Relaxed structures from a DFT study of Ca on Nb's site in Nb2O5 (C2/c)

They can include metastable forms and reference structures, such as a clean host or a free molecule. Learned potentials proposed many of the starting structures, and made any amorphous part.

A periodic cell (CaNb19O50, charge -3), relaxed in r2SCAN:
70
Lattice="6.3972 -7.3394 0.0298 -7.8231 -2.4465 5.3619 -4.9713 -7.3394 -5.4214" pbc="T T T"
Nb -0.673 -13.523 -4.065
Nb -3.535 -11.084 -4.05
O -5.563 -7.135 -4.084
Ca -3.592 -6.197 -4.012
O -1.785 -15.04 -3.367
O -1.709 -10.164 -3.431
O 2.021 -11.785 -2.866
O -4.231 -9.48 -2.912
O -0.658 -12.529 -2.485
O -7.081 -10.033 -2.547
O -0.726 -7.606 -2.514
O -3.205 -11.83 -2.055
O 3.172 -9.382 -1.991
O -3.224 -6.989 -1.854
O -6.056 -12.578 -1.444
Nb -1.458 -11.048 -1.382
Nb -7.817 -8.491 -1.384
Nb -4.235 -8.534 -1.351
Nb 2.133 -6.061 -1.353
Nb -4.348 -13.529 -1.347
Nb 2.091 -10.921 -1.336
O 0.311 -10.194 -1.326
O -6.026 -7.791 -1.329
Nb -1.461 -6.057 -1.335
O 0.358 -5.358 -1.318
O -8.795 -11.925 -0.802
O -2.416 -14.29 -0.69
O -2.439 -9.427 -0.684
O 3.929 -6.97 -0.695
O -2.463 -4.515 -0.688
O -5.025 -14.95 -0.52
O -4.954 -10.069 -0.191
O 1.441 -7.664 -0.242
O -4.973 -5.155 -0.197
O 1.43 -2.754 -0.18
O -7.778 -9.494 0.139
O -7.778 -14.421 0.16
O -1.398 -11.928 0.205
O -1.39 -7.053 0.208
O -1.434 -2.194 0.156
O -10.211 -10.314 0.522
O -3.951 -12.602 0.669
O -3.948 -7.703 0.716
O 2.412 -5.267 0.66
O -3.939 -2.782 0.732
O -6.748 -11.778 1.256
Nb -4.992 -11.073 1.339
Nb -8.578 -11.031 1.306
Nb -2.13 -8.632 1.315
O -6.752 -6.878 1.332
Nb -8.561 -6.164 1.328
Nb -4.981 -6.146 1.337
O -0.371 -4.407 1.326
O -0.345 -9.336 1.391
Nb 1.426 -8.537 1.364
Nb -2.168 -3.704 1.358
O -3.159 -10.142 2.001
O -3.143 -5.269 1.983
O -9.454 -7.642 2.063
O 0.731 -6.958 2.377
O -5.702 -9.506 2.468
O -5.644 -4.644 2.515
O -2.129 -7.62 2.846
O -8.515 -5.115 2.838
O -4.644 -6.994 3.365
O -4.652 -2.076 3.373
Nb -2.845 -10.954 4.048
Nb -2.799 -6.093 4.034
O -1.056 -10.233 4.052
Nb -5.667 -3.607 4.067

A periodic cell (CaNb19O50, charge -1), relaxed in r2SCAN:
70
Lattice="6.3972 -7.3394 0.0298 -7.8231 -2.4465 5.3619 -4.9713 -7.3394 -5.4214" pbc="T T T"
O -5.692 -7.22 -4.231
Nb -0.739 -13.503 -4.095
Nb -3.518 -11.038 -4.074
Ca -3.718 -6.403 -4.041
O -1.826 -15.036 -3.351
O -1.689 -10.157 -3.417
O 2.879 -11.776 -2.877
O -4.215 -9.478 -2.905
O -0.786 -7.487 -2.626
O -0.582 -12.569 -2.492
O -7.099 -10.015 -2.545
O -3.132 -11.866 -2.05
O 3.168 -9.325 -1.942
O -3.241 -7.016 -1.828
Nb -1.468 -11.045 -1.457
O 0.451 -10.361 -1.513
O -6.076 -12.583 -1.431
Nb -7.811 -8.467 -1.396
Nb 2.067 -6.034 -1.37
O 0.278 -5.345 -1.397
Nb -4.382 -13.531 -1.258
Nb -4.252 -8.57 -1.314
O -6.017 -7.782 -1.345
Nb -1.502 -6.132 -1.258
Nb 2.215 -10.856 -1.151
O -8.805 -11.931 -0.816
O -2.378 -9.447 -0.694
O 3.863 -6.952 -0.719
O -2.449 -14.314 -0.627
O -2.434 -4.564 -0.565
O -5.064 -14.943 -0.442
O -4.952 -5.216 -0.258
O -4.94 -10.081 -0.172
O 1.388 -7.641 -0.24
O 1.418 -2.766 -0.213
O -7.75 -9.513 0.105
O -7.794 -14.408 0.176
O -1.367 -11.885 0.219
O -1.444 -2.242 0.168
O -1.356 -7.09 0.264
O -10.206 -10.334 0.474
O -3.934 -12.544 0.632
O 2.385 -5.264 0.647
O -3.95 -2.798 0.645
O -3.938 -7.736 0.728
Nb -8.565 -11.009 1.242
O -6.743 -11.813 1.276
O -6.816 -6.886 1.327
Nb -4.988 -6.176 1.306
Nb -8.512 -5.97 1.284
Nb -5.02 -11.052 1.39
O -0.336 -9.38 1.384
Nb -2.13 -8.687 1.356
Nb 1.37 -8.446 1.404
O -0.332 -4.431 1.39
Nb -2.106 -3.746 1.401
O -3.161 -10.159 2.045
O -3.17 -5.281 1.981
O -9.948 -7.347 2.224
O -5.743 -9.485 2.449
O 0.678 -6.959 2.42
O -5.659 -4.659 2.449
O -2.128 -7.645 2.865
O -8.519 -5.07 2.858
O -4.654 -2.083 3.342
O -4.674 -6.996 3.354
Nb -2.817 -6.115 4.022
Nb -5.648 -3.621 3.995
Nb -2.834 -10.896 4.136
O -1.03 -10.228 4.053

A periodic cell (CaNb47O120, charge -3), relaxed in r2SCAN:
168
Lattice="-12.7944 0 -0.0595 -3.5454 7.3394 -10.813 -3.5454 -7.3394 -10.813" pbc="T T T"
O -7.715 0.23 -20.29
O -10.347 -0.349 -19.602
O -12.848 0.269 -19.128
O -15.656 -0.277 -18.77
O -11.764 -2.09 -18.268
O -18.154 0.349 -18.12
Nb -9.955 -1.151 -17.622
Nb -6.378 -1.181 -17.568
O -8.169 -0.454 -17.556
Nb -16.373 1.282 -17.604
Nb -12.797 1.257 -17.593
O -14.567 1.987 -17.551
O -17.365 -2.094 -16.954
O -10.965 0.378 -16.945
O -17.375 2.836 -16.944
O -7.095 -2.734 -16.421
O -13.466 -0.28 -16.411
O -7.09 2.178 -16.403
O -9.958 -2.17 -16.094
O -16.334 0.287 -16.052
O -9.941 2.732 -16.044
O -12.462 -2.829 -15.591
O -12.46 2.094 -15.553
O -6.078 -0.376 -15.498
O -8.862 -4.444 -14.913
Nb -10.646 -3.702 -14.918
Nb -7.081 -3.709 -14.879
O -15.274 -1.998 -14.937
Nb -17.05 -1.252 -14.921
Nb -13.478 -1.306 -14.879
O -8.868 0.458 -14.896
Nb -10.662 1.184 -14.901
Nb -7.09 1.184 -14.877
O -15.282 2.913 -14.898
Nb -17.066 3.647 -14.904
Nb -13.494 3.644 -14.902
O -11.672 -0.351 -14.279
O -11.653 4.505 -14.26
O -5.291 -2.8 -14.216
O -5.28 2.09 -14.202
O -14.127 -4.525 -13.901
O -14.219 0.281 -13.75
O -7.818 -2.167 -13.731
O -7.796 2.736 -13.717
O -14.154 5.15 -13.734
O -17.059 -5.145 -13.415
O -10.625 -2.735 -13.381
O -17.053 -0.275 -13.379
O -10.63 2.148 -13.352
O -17.052 4.637 -13.372
O -13.133 -2.04 -12.914
O -13.159 2.787 -12.869
O -6.786 -4.519 -12.846
O -6.788 0.367 -12.83
O -6.778 5.28 -12.826
O -16.022 -2.808 -12.274
Nb -11.384 -6.063 -12.207
Nb -7.826 -6.045 -12.193
O -9.603 -5.319 -12.229
Nb -14.305 -3.766 -12.194
Nb -4.964 -3.601 -12.168
Nb -11.444 -1.22 -12.209
Nb -7.851 -1.173 -12.196
O -9.612 -0.464 -12.235
Nb -14.195 1.263 -12.22
Nb -4.98 1.261 -12.166
O -15.99 1.987 -12.213
Nb -11.348 3.689 -12.199
Nb -7.787 3.73 -12.184
O -9.566 4.44 -12.199
Nb -14.174 6.192 -12.193
Nb -4.971 6.192 -12.149
O -12.341 5.213 -11.618
O -12.376 -4.521 -11.549
O -6.013 -2.082 -11.517
O -12.403 0.373 -11.542
O -5.999 2.809 -11.518
O -14.985 -5.198 -11.395
O -14.924 4.568 -11.097
O -8.538 -2.703 -11.02
O -14.914 -0.275 -11.044
O -8.521 2.166 -11.038
O -8.541 7.074 -11.043
O -11.327 -7.044 -10.676
O -11.357 -2.143 -10.657
O -4.977 5.145 -10.658
O -4.965 -4.611 -10.641
O -4.976 0.284 -10.63
O -11.353 2.716 -10.648
O -13.765 6.794 -10.304
O -7.566 -5.236 -10.187
O -13.913 -2.826 -10.195
O -7.5 -0.357 -10.152
O -13.888 2.087 -10.165
O -7.496 4.538 -10.147
Ca -14.971 -6.208 -9.473
Nb -5.686 -6.168 -9.491
O -10.315 -4.424 -9.496
Nb -12.119 -3.728 -9.495
Nb -8.537 -3.714 -9.491
O -3.914 -1.975 -9.481
Nb -14.908 -1.281 -9.521
Nb -5.707 -1.275 -9.484
O -10.299 0.449 -9.497
Nb -12.086 1.182 -9.507
Nb -8.521 1.186 -9.501
O -3.904 2.913 -9.459
Nb -14.907 3.644 -9.536
Nb -5.692 3.633 -9.476
O -10.304 5.345 -9.535
Nb -12.121 6.099 -9.508
Nb -8.545 6.091 -9.502
O -13.115 -0.355 -8.862
O -6.722 -2.807 -8.829
O -6.71 2.085 -8.835
O -13.093 4.504 -8.849
O -13.007 -5.206 -8.75
O -9.233 2.74 -8.365
O -2.966 -4.442 -8.303
O -9.244 -2.151 -8.325
O -2.842 0.283 -8.309
O -2.801 5.194 -8.316
O -12.078 -2.681 -7.981
O -5.689 -0.278 -7.954
O -12.079 2.153 -7.961
O -5.675 4.63 -7.952
O -5.685 -5.158 -7.913
O -8.237 -4.535 -7.454
O -14.597 -2.045 -7.475
O -8.204 0.371 -7.459
O -14.603 2.808 -7.471
Nb -6.383 -3.661 -6.794
Nb -2.847 -3.602 -6.763
Nb -12.789 -1.187 -6.807
Nb -9.215 -1.179 -6.784
O -11.008 -0.445 -6.789
Nb -6.4 1.261 -6.787
Nb -2.826 1.262 -6.773
O -4.613 1.992 -6.785
Nb -12.802 3.717 -6.818
Nb -9.229 3.712 -6.816
O -11.014 4.439 -6.812
O -4.646 -2.854 -6.714
O -13.817 0.37 -6.155
O -7.418 2.808 -6.157
O -7.436 -2.091 -6.136
O -9.933 2.13 -5.712
O -9.961 -2.719 -5.631
O -3.542 -0.271 -5.606
O -12.788 -2.154 -5.259
O -6.382 0.276 -5.258
O -12.785 2.723 -5.284
O -2.515 -2.776 -4.653
O -8.908 -0.352 -4.749
O -2.518 2.089 -4.726
O -5.331 -1.978 -4.064
Nb -7.136 -1.269 -4.091
Nb -3.558 -1.247 -4.058
O -11.72 0.465 -4.099
Nb -13.507 1.182 -4.119
Nb -9.946 1.238 -4.116
O -8.103 2.078 -3.468
O -1.734 -0.345 -3.382
O -4.269 0.299 -2.918
O -7.111 -0.282 -2.558
O -9.624 0.382 -2.086
O -12.426 -0.458 -1.415
O -2.49 0.375 -0.723

A periodic cell (CaNb47O120, charge -1), relaxed in r2SCAN:
168
Lattice="-12.7944 0 -0.0595 -3.5454 7.3394 -10.813 -3.5454 -7.3394 -10.813" pbc="T T T"
O -7.854 0.146 -20.395
Ca -18.668 0.939 -20.287
O -10.416 -0.351 -19.574
O -12.892 0.261 -19.109
O -15.731 -0.135 -18.845
O -11.789 -2.094 -18.249
O -18.187 0.351 -18.055
Nb -9.981 -1.156 -17.603
O -8.188 -0.463 -17.55
Nb -12.842 1.242 -17.579
O -14.616 1.987 -17.587
Nb -6.406 -1.205 -17.515
Nb -16.408 1.225 -17.498
O -17.374 -2.084 -16.911
O -10.993 0.372 -16.926
O -17.32 2.83 -16.813
O -7.117 -2.741 -16.383
O -13.501 -0.266 -16.385
O -7.048 2.151 -16.449
O -9.98 -2.166 -16.067
O -9.926 2.736 -16.058
O -16.309 0.269 -15.968
O -12.487 -2.816 -15.562
O -12.451 2.094 -15.553
O -6.081 -0.378 -15.45
O -8.898 -4.45 -14.882
Nb -10.679 -3.687 -14.889
O -15.297 -2.012 -14.896
Nb -17.091 -1.296 -14.855
Nb -13.519 -1.306 -14.854
O -8.866 0.476 -14.902
Nb -10.664 1.186 -14.904
Nb -7.087 1.204 -14.878
Nb -13.452 3.658 -14.895
Nb -7.127 -3.724 -14.838
O -15.241 2.896 -14.839
Nb -16.994 3.634 -14.848
O -11.647 4.514 -14.255
O -5.322 -2.825 -14.173
O -11.682 -0.347 -14.24
O -5.283 2.113 -14.176
O -14.159 -4.554 -13.838
O -7.838 -2.167 -13.699
O -14.229 0.286 -13.719
O -7.796 2.749 -13.734
O -14.16 5.156 -13.749
O -17.078 -5.154 -13.36
O -10.633 2.159 -13.364
O -17.063 4.682 -13.357
O -10.65 -2.73 -13.342
O -17.077 -0.286 -13.337
O -13.147 -2.036 -12.888
O -13.152 2.799 -12.855
O -6.824 -4.526 -12.813
O -6.81 0.374 -12.821
O -6.784 5.279 -12.84
O -16.064 -2.803 -12.254
Nb -11.427 -6.045 -12.185
Nb -7.885 -6.042 -12.178
O -9.646 -5.295 -12.209
Nb -11.47 -1.158 -12.248
Nb -7.86 -1.158 -12.175
O -9.634 -0.456 -12.225
Nb -14.221 1.305 -12.211
O -16.017 2.012 -12.207
Nb -11.341 3.695 -12.184
Nb -7.786 3.729 -12.185
O -9.563 4.448 -12.198
Nb -14.192 6.181 -12.202
Nb -14.35 -3.76 -12.142
Nb -4.998 -3.612 -12.122
Nb -4.999 1.259 -12.144
Nb -4.979 6.22 -12.116
O -12.346 5.215 -11.601
O -12.413 -4.516 -11.472
O -6.049 -2.085 -11.495
O -12.422 0.385 -11.53
O -6.021 2.804 -11.5
O -15.012 -5.15 -11.264
O -14.94 4.575 -11.086
O -8.588 -2.7 -10.993
O -14.953 -0.219 -11.021
O -8.536 2.164 -11.04
O -8.58 7.074 -11.032
O -11.332 -7.043 -10.673
O -5.008 5.122 -10.666
O -4.989 -4.61 -10.588
O -11.369 -2.078 -10.61
O -4.995 0.283 -10.604
O -11.349 2.722 -10.637
O -13.772 6.801 -10.322
O -7.623 -5.241 -10.178
O -13.925 -2.731 -10.207
O -7.518 -0.36 -10.133
O -13.893 2.114 -10.149
O -7.519 4.537 -10.142
Nb -5.784 -6.179 -9.495
O -10.406 -4.42 -9.456
Nb -8.585 -3.704 -9.472
Nb -12.099 -3.518 -9.546
O -3.916 -1.974 -9.456
Nb -5.721 -1.275 -9.465
Nb -14.943 -1.203 -9.496
O -10.315 0.462 -9.477
Nb -12.095 1.209 -9.479
Nb -8.536 1.199 -9.495
Nb -5.704 3.633 -9.463
Nb -14.919 3.666 -9.515
O -10.336 5.337 -9.507
Nb -12.137 6.104 -9.514
Nb -8.57 6.074 -9.497
O -3.91 2.93 -9.428
O -6.745 -2.826 -8.838
O -13.124 -0.325 -8.822
O -6.723 2.083 -8.822
O -13.108 4.536 -8.816
O -13.515 -4.902 -8.584
O -14.874 -4.444 -8.332
O -9.258 -2.163 -8.302
O -2.863 0.327 -8.282
O -9.248 2.74 -8.348
O -2.809 5.236 -8.305
O -12.095 -2.634 -7.951
O -5.638 -5.2 -7.916
O -5.703 -0.291 -7.93
O -12.087 2.175 -7.933
O -5.703 4.638 -7.944
O -8.211 -4.561 -7.445
O -14.616 -1.968 -7.4
O -8.209 0.372 -7.446
O -14.617 2.836 -7.443
O -4.533 -3.015 -6.891
Nb -6.407 -3.692 -6.816
Nb -9.204 -1.171 -6.765
O -10.991 -0.428 -6.761
Nb -6.419 1.274 -6.777
O -4.631 2.007 -6.758
Nb -12.807 3.729 -6.781
Nb -9.247 3.711 -6.8
O -11.029 4.464 -6.786
Nb -12.781 -1.122 -6.748
Nb -2.844 1.305 -6.74
Nb -2.738 -3.511 -6.588
O -7.399 -2.104 -6.154
O -13.824 0.409 -6.124
O -7.439 2.81 -6.134
O -9.957 2.141 -5.682
O -9.944 -2.727 -5.635
O -3.542 -0.271 -5.592
O -12.789 -2.142 -5.231
O -6.391 0.285 -5.249
O -12.8 2.744 -5.241
O -2.514 -2.791 -4.735
O -8.904 -0.356 -4.741
O -2.543 2.09 -4.692
O -5.32 -1.982 -4.104
Nb -7.133 -1.243 -4.077
O -11.74 0.462 -4.084
Nb -13.517 1.204 -4.082
Nb -9.964 1.242 -4.093
Nb -3.584 -1.188 -4.015
O -1.751 -0.336 -3.366
O -8.131 2.087 -3.442
O -4.326 0.314 -2.935
O -7.107 -0.272 -2.545
O -9.631 0.381 -2.073
O -12.429 -0.433 -1.39
O -2.56 0.379 -0.745

A periodic cell (CaNb19O50, charge -1), relaxed in HSE06:
70
Lattice="6.3972 -7.3394 0.0298 -7.8231 -2.4465 5.3619 -4.9713 -7.3394 -5.4214" pbc="T T T"
O -5.708 -7.128 -4.207
Nb -0.772 -13.503 -4.106
Nb -3.506 -11.03 -4.054
Ca -3.701 -6.411 -4.015
O -1.678 -10.12 -3.409
O -1.833 -15.023 -3.346
O 2.917 -11.805 -2.831
O -4.184 -9.485 -2.84
O -0.834 -7.473 -2.694
O -0.636 -12.534 -2.564
O -7.142 -10.009 -2.622
O -3.112 -11.85 -2.053
O 3.17 -9.355 -1.956
O -3.241 -7.05 -1.809
Nb -1.486 -11.043 -1.478
O 0.489 -10.456 -1.493
O -6.09 -12.681 -1.419
Nb -7.823 -8.482 -1.412
O -6.024 -7.883 -1.356
Nb 2.089 -6.051 -1.356
O 0.288 -5.456 -1.392
Nb -4.242 -8.577 -1.294
Nb -1.51 -6.137 -1.275
Nb -4.38 -13.551 -1.242
Nb 2.24 -10.855 -1.142
O -8.801 -11.962 -0.806
O -2.377 -9.472 -0.689
O 3.865 -6.989 -0.712
O -2.431 -14.346 -0.629
O -2.414 -4.585 -0.556
O -5.008 -14.922 -0.405
O 1.417 -7.622 -0.156
O -4.913 -5.207 -0.185
O -4.915 -10.056 -0.108
O 1.45 -2.752 -0.137
O -7.79 -9.527 0.036
O -7.832 -14.435 0.101
O -1.468 -2.229 0.103
O -1.399 -11.9 0.151
O -1.395 -7.092 0.202
O -10.19 -10.337 0.451
O -3.944 -12.527 0.628
O 2.368 -5.229 0.643
O -3.95 -2.787 0.609
O -3.948 -7.706 0.726
Nb -8.583 -10.999 1.228
Nb -8.515 -5.947 1.247
O -6.733 -11.702 1.283
Nb -2.151 -8.663 1.347
O -6.807 -6.779 1.322
Nb -4.968 -6.159 1.327
Nb -5.004 -11.042 1.394
O -0.356 -9.279 1.383
Nb 1.375 -8.44 1.43
O -0.332 -4.335 1.404
Nb -2.113 -3.739 1.374
O -3.152 -10.124 2.045
O -3.156 -5.25 1.988
O -9.952 -7.33 2.24
O -5.706 -9.509 2.518
O 0.71 -6.988 2.478
O -5.621 -4.677 2.517
O -2.159 -7.632 2.813
O -8.546 -5.053 2.775
O -4.691 -7.031 3.35
O -4.671 -2.117 3.338
Nb -2.84 -6.12 4.011
Nb -5.635 -3.635 4.01
Nb -2.849 -10.907 4.105
O -1.032 -10.328 4.07

A periodic cell (CaNb19O50, charge -3), relaxed in HSE06:
70
Lattice="6.3972 -7.3394 0.0298 -7.8231 -2.4465 5.3619 -4.9713 -7.3394 -5.4214" pbc="T T T"
Nb -0.715 -13.514 -4.076
O -5.597 -7.036 -4.081
Nb -3.532 -11.069 -4.035
Ca -3.571 -6.206 -3.997
O -1.786 -15.032 -3.36
O -1.709 -10.132 -3.43
O 2.059 -11.806 -2.782
O -4.203 -9.482 -2.843
O -0.705 -12.498 -2.553
O -7.116 -10.029 -2.613
O -0.768 -7.594 -2.594
O -3.198 -11.83 -2.069
O 3.171 -9.403 -1.996
O -3.221 -7.024 -1.848
O -6.074 -12.675 -1.437
Nb -1.476 -11.046 -1.403
Nb -7.822 -8.505 -1.397
Nb -4.338 -13.54 -1.331
Nb 2.1 -10.918 -1.309
O 0.315 -10.285 -1.319
Nb -4.222 -8.541 -1.326
O -6.026 -7.892 -1.338
Nb -1.469 -6.072 -1.346
Nb 2.143 -6.075 -1.341
O 0.358 -5.464 -1.325
O -8.788 -11.957 -0.796
O -2.398 -14.328 -0.683
O -2.438 -9.442 -0.673
O 3.927 -7 -0.694
O -2.45 -4.548 -0.686
O -4.971 -14.922 -0.486
O 1.47 -7.648 -0.166
O -4.917 -10.054 -0.119
O -4.94 -5.138 -0.129
O 1.46 -2.742 -0.113
O -7.819 -14.439 0.089
O -1.44 -11.94 0.129
O -7.805 -9.514 0.068
O -1.422 -7.062 0.147
O -1.469 -2.195 0.09
O -10.185 -10.324 0.494
O 2.383 -5.23 0.648
O -3.957 -12.582 0.673
O -3.951 -7.671 0.714
O -3.938 -2.756 0.732
O -6.732 -11.685 1.273
Nb -8.586 -11.037 1.284
Nb -2.142 -8.616 1.306
O -6.744 -6.774 1.327
Nb -8.563 -6.145 1.315
O -0.372 -4.307 1.334
Nb -2.179 -3.694 1.339
Nb -4.974 -11.067 1.354
O -0.354 -9.235 1.386
Nb 1.438 -8.532 1.387
Nb -4.967 -6.135 1.352
O -3.147 -10.108 2.007
O -3.139 -5.233 1.984
O -9.418 -7.601 2.068
O 0.766 -6.985 2.441
O -5.667 -9.522 2.534
O -5.611 -4.663 2.575
O -2.161 -7.604 2.787
O -8.549 -5.091 2.772
O -4.661 -7.025 3.359
O -4.658 -2.112 3.373
Nb -2.859 -10.96 4.028
Nb -2.82 -6.101 4.016
O -1.051 -10.336 4.059
Nb -5.652 -3.626 4.073

A periodic cell (CaNb19O50, charge -2, net moment 1 μB), relaxed in HSE06:
70
Lattice="6.3972 -7.3394 0.0298 -7.8231 -2.4465 5.3619 -4.9713 -7.3394 -5.4214" pbc="T T T"
Nb -0.733 -13.522 -4.061
Nb -3.516 -11.021 -4.077
O -5.61 -7.031 -4.066
Ca -3.571 -6.249 -3.948
O -1.804 -15.03 -3.353
O -1.715 -10.132 -3.423
O 2.052 -11.802 -2.802
O -4.195 -9.471 -2.847
O -7.137 -10.038 -2.594
O -0.775 -7.594 -2.595
O -0.735 -12.483 -2.544
O -3.22 -11.82 -2.05
O 3.183 -9.409 -1.995
O -3.225 -7.03 -1.822
Nb -4.221 -13.372 -1.454
O -6.022 -12.793 -1.379
Nb -1.39 -10.993 -1.388
Nb -7.82 -8.519 -1.406
Nb 2.155 -10.946 -1.317
O 0.357 -10.264 -1.29
Nb -4.223 -8.548 -1.315
O -6.044 -7.887 -1.34
Nb -1.453 -6.082 -1.34
Nb 2.143 -6.082 -1.334
O 0.362 -5.459 -1.317
O -8.779 -11.963 -0.802
O -2.532 -14.366 -0.695
O -2.432 -9.447 -0.677
O 3.922 -7 -0.678
O -2.441 -4.545 -0.678
O -4.981 -14.915 -0.466
O 1.467 -7.638 -0.153
O 1.444 -2.742 -0.161
O -4.923 -10.058 -0.124
O -4.93 -5.148 -0.141
O -7.815 -14.45 0.102
O -1.444 -11.958 0.097
O -7.813 -9.508 0.068
O -1.467 -2.196 0.099
O -1.419 -7.063 0.156
O -10.187 -10.331 0.477
O -3.949 -12.564 0.674
O -3.953 -7.677 0.723
O 2.382 -5.208 0.66
O -3.936 -2.76 0.733
O -6.738 -11.68 1.272
Nb -8.584 -11.031 1.275
Nb -2.151 -8.613 1.319
O -6.757 -6.766 1.3
Nb -8.587 -6.139 1.327
Nb -4.977 -6.136 1.344
Nb -2.162 -3.707 1.346
Nb -4.975 -11.068 1.356
O -0.353 -9.231 1.386
Nb 1.444 -8.573 1.368
O -0.356 -4.301 1.375
O -3.15 -10.107 2.011
O -3.119 -5.236 1.983
O -9.427 -7.6 2.081
O 0.758 -6.956 2.441
O -5.669 -9.523 2.544
O -5.602 -4.658 2.557
O -2.156 -7.615 2.805
O -8.543 -5.091 2.778
O -4.651 -7.022 3.367
O -4.679 -2.097 3.359
Nb -2.859 -10.956 4.038
Nb -2.852 -6.135 4.027
Nb -5.655 -3.609 4.047
O -1.052 -10.33 4.056

A periodic cell (CaNb19O50, charge -1), relaxed in DD-RSH-CAM:
70
Lattice="6.3972 -7.3394 0.0298 -7.8231 -2.4465 5.3619 -4.9713 -7.3394 -5.4214" pbc="T T T"
O 0.691 -14.425 -4.161
Nb -0.782 -13.502 -4.112
Nb -3.504 -11.023 -4.048
Ca -3.685 -6.407 -4.007
O -1.676 -10.103 -3.404
O -1.833 -15.018 -3.34
O 2.935 -11.813 -2.817
O -4.173 -9.491 -2.821
O -0.855 -7.463 -2.72
O -0.664 -12.517 -2.59
O -7.161 -10.004 -2.645
O -3.108 -11.842 -2.061
O 3.173 -9.367 -1.964
O -3.243 -7.063 -1.806
Nb -1.49 -11.042 -1.49
O 0.5 -10.489 -1.49
O -6.096 -12.721 -1.414
Nb -7.827 -8.491 -1.42
O -6.028 -7.921 -1.357
O 0.291 -5.501 -1.389
Nb -4.239 -8.584 -1.287
Nb -1.516 -6.144 -1.285
Nb 2.095 -6.061 -1.345
Nb -4.381 -13.558 -1.232
Nb 2.247 -10.861 -1.139
O -8.801 -11.974 -0.8
O -2.379 -9.48 -0.686
O 3.868 -7.004 -0.704
O -2.423 -14.356 -0.626
O -2.408 -4.594 -0.549
O -4.988 -14.916 -0.388
O -4.896 -5.2 -0.163
O -4.901 -10.046 -0.085
O 1.432 -7.613 -0.125
O 1.462 -2.744 -0.116
O -7.805 -9.535 0.014
O -7.854 -14.447 0.077
O -1.415 -11.904 0.128
O -1.477 -2.227 0.086
O -1.41 -7.098 0.182
O -10.185 -10.337 0.437
O -3.947 -12.521 0.622
O 2.362 -5.216 0.64
O -3.946 -2.781 0.595
O -3.95 -7.696 0.721
Nb -8.586 -10.993 1.218
Nb -8.515 -5.934 1.23
O -6.729 -11.663 1.284
Nb -2.159 -8.651 1.341
O -6.802 -6.737 1.318
Nb -4.961 -6.15 1.335
Nb -4.998 -11.035 1.402
O -0.363 -9.241 1.385
Nb 1.376 -8.436 1.445
O -0.333 -4.302 1.409
Nb -2.115 -3.733 1.365
O -3.151 -10.111 2.049
O -3.152 -5.239 1.993
O -9.944 -7.327 2.255
O -5.69 -9.521 2.542
O 0.724 -6.997 2.502
O -5.606 -4.686 2.538
O -8.558 -5.043 2.749
O -2.174 -7.624 2.795
O -4.698 -7.044 3.344
O -4.679 -2.128 3.331
Nb -2.851 -6.128 4.004
Nb -5.634 -3.642 4.018
O -7.432 -3.023 4.045
Nb -2.854 -10.917 4.091

A periodic cell (CaNb19O50, charge -3), relaxed in DD-RSH-CAM:
70
Lattice="6.3972 -7.3394 0.0298 -7.8231 -2.4465 5.3619 -4.9713 -7.3394 -5.4214" pbc="T T T"
Nb -0.728 -13.509 -4.082
O -5.606 -6.998 -4.079
Nb -3.529 -11.06 -4.027
Ca -3.564 -6.209 -3.99
O -1.786 -15.027 -3.354
O -1.708 -10.118 -3.426
O 2.077 -11.819 -2.755
O -4.19 -9.486 -2.823
O -0.725 -12.484 -2.578
O -7.132 -10.024 -2.632
O -0.787 -7.585 -2.621
O -3.195 -11.832 -2.08
O 3.171 -9.411 -2.001
O -3.221 -7.038 -1.848
O -6.08 -12.713 -1.436
Nb -1.481 -11.047 -1.412
Nb -7.826 -8.513 -1.403
Nb -1.475 -6.081 -1.353
Nb -4.335 -13.542 -1.323
Nb 2.106 -10.925 -1.302
O 0.318 -10.319 -1.318
Nb -4.217 -8.548 -1.316
O -6.026 -7.929 -1.341
Nb 2.146 -6.084 -1.334
O 0.356 -5.506 -1.327
O -8.786 -11.97 -0.791
O -2.392 -14.341 -0.677
O -2.438 -9.45 -0.667
O 3.925 -7.01 -0.689
O -2.445 -4.56 -0.68
O -4.95 -14.911 -0.466
O -4.902 -10.046 -0.096
O 1.484 -7.64 -0.14
O -4.926 -5.127 -0.108
O 1.472 -2.734 -0.095
O -7.817 -9.525 0.046
O -7.839 -14.449 0.066
O -1.457 -11.947 0.103
O -1.434 -7.068 0.129
O -1.484 -2.199 0.071
O -10.176 -10.325 0.481
O 2.374 -5.217 0.642
O -3.958 -12.572 0.669
O -3.952 -7.659 0.709
O -3.938 -2.747 0.726
O -6.726 -11.652 1.276
Nb -8.587 -11.035 1.273
Nb -2.147 -8.606 1.299
O -6.742 -6.734 1.325
Nb -8.564 -6.135 1.308
O -0.372 -4.27 1.338
Nb -2.183 -3.687 1.333
Nb -4.967 -11.06 1.363
O -0.357 -9.198 1.384
Nb 1.442 -8.528 1.397
Nb -4.961 -6.127 1.358
O -3.143 -10.094 2.014
O -3.137 -5.222 1.988
O -9.408 -7.582 2.075
O 0.781 -6.997 2.465
O -5.654 -9.532 2.556
O -5.594 -4.672 2.594
O -8.563 -5.077 2.75
O -2.175 -7.596 2.769
O -4.667 -7.037 3.352
O -4.662 -2.123 3.368
Nb -2.864 -10.965 4.021
Nb -2.829 -6.109 4.008
O -7.447 -3.033 4.032
Nb -5.647 -3.634 4.079
